Relaxed structures: H2NiO2

Sheets with different numbers of (0001) layers were taken from layered H2NiO2, stacked as in the bulk. Each sheet stands free in vacuum, and its atoms and in-plane lattice relaxed.

A sheet of H2NiO2 (P-3m1), 1 layer, spin-polarized, relaxed in r2SCAN+rVV10 (VASP):
5
Lattice="3.0908 0 0 -1.5454 2.6767 0 0 0 16.9546" pbc="T T F"
H 1.545 0.892 6.503
O 1.545 0.892 7.466
Ni 0 0 8.477
O 0 1.784 9.489
H 0 1.784 10.451

A sheet of H2NiO2 (P-3m1), 2 layers, spin-polarized, relaxed in r2SCAN+rVV10 (VASP):
10
Lattice="3.1007 0 0 -1.5504 2.6853 0 0 0 21.3996" pbc="T T F"
H 1.55 0.895 6.491
O 1.55 0.895 7.454
Ni 0 0 8.461
O 0 1.79 9.476
H 0 1.79 10.444
H 1.55 0.895 10.955
O 1.55 0.895 11.923
Ni 0 0 12.939
O 0 1.79 13.946
H 0 1.79 14.909

A sheet of H2NiO2 (P-3m1), 3 layers, spin-polarized, relaxed in r2SCAN+rVV10 (VASP):
15
Lattice="3.1038 0 0 -1.5519 2.688 0 0 0 25.8445" pbc="T T F"
H 1.552 0.896 6.484
O 1.552 0.896 7.447
Ni 0 0 8.453
O 0 1.792 9.467
H 0 1.792 10.435
H 1.552 0.896 10.941
O 1.552 0.896 11.909
Ni 0 0 12.922
O 0 1.792 13.936
H 0 1.792 14.904
H 1.552 0.896 15.409
O 1.552 0.896 16.378
Ni 0 0 17.392
O 0 1.792 18.397
H 0 1.792 19.36
